Computed properties of RbCd5 (P6/mmm)

This crystal was derived from RbAu5 (P6/mmm) by replacing Au by Cd.

Our DFT code relaxed the cell in r2SCAN, with our DFT code's soft PAW datasets, plane waves to 500 eV, Gaussian smearing of 0.1 eV. A copy was also relaxed with PBEsol (our DFT code).

Computing times, on virtual CPUs of a shared AMD EPYC server
Method | k-points | One run
r2SCAN (our DFT code) | 8×8×9 | 47 s on 1 CPU
PBEsol (our DFT code) | 8×8×9 | 27 s on 1 CPU
r2SCAN+SOC (our DFT code) | 8×8×9 | 60 s on 2 CPUs
HSE06 (our DFT code) | 7×7×7 | 28 s on 8 CPUs
One run is the wall time to compute the 6-atom cell from scratch, at fixed geometry with those k-points, plus any analysis of its bands, orbitals and charges, which differs between methods.

The plasma energy is the unscreened one, from the bands' slopes on the Fermi surface, which was sampled on a fine grid of its own, and not on the k-mesh. It is not the plasmon's energy, which is shifted by transitions between bands. Among metals that have been measured, Drude fits to optical data mostly come within 10% of such values for simple and noble metals. They are up to about 40% lower for transition metals and their compounds, and lower still for strongly correlated ones. The mean over directions is a root mean square, and can be far from the value in any one direction: here the values in the basal plane and along c differ by a factor of up to 1.8. The resistivity is only the part that phonons cause in a perfect, ordered crystal, by the Boltzmann equation with harmonic phonons and no thermal expansion. In tests, half of 74 compounds measured 1.1 to 2 times r2SCAN's value, or 1.2 to 2.1 times PBEsol's, in part from their defects. A quarter measured more, carbides often several times as much, and a few about a third less than was computed. The mean over directions is the inverse of the mean conductivity, and is near a polycrystal's value.

{"space_group": "P6/mmm (No. 191)", "abc_angstrom": [6.301, 6.301, 4.778], "angles": [90, 90, 120], "sites": [["Rb", "1a", 0, 0, 0], ["Cd", "2c", 0.3333, 0.6667, 0], ["Cd", "3g", 0, 0.5, 0.5]]}

At 0 K, r2SCAN finds no imaginary vibration in a supercell of 72 atoms.

Property | r2SCAN | PBEsol
Formation energy (eV/atom) | −0.060 | −0.030
Volume per atom (Å³) | 27.38 | 26.31
Resistivity from phonons at 300 K (mean over directions), in μΩ cm | 31.4 | 27.7
Drude plasma energy (mean over directions), in eV | 5.43 | 5.46

It has no band gap in r2SCAN, and the states at the Fermi level are mainly Cd p and Cd s. It has none in HSE06 either. BEEF-vdW in the program VASP disagrees on the volume per atom, giving 31.04 Å³.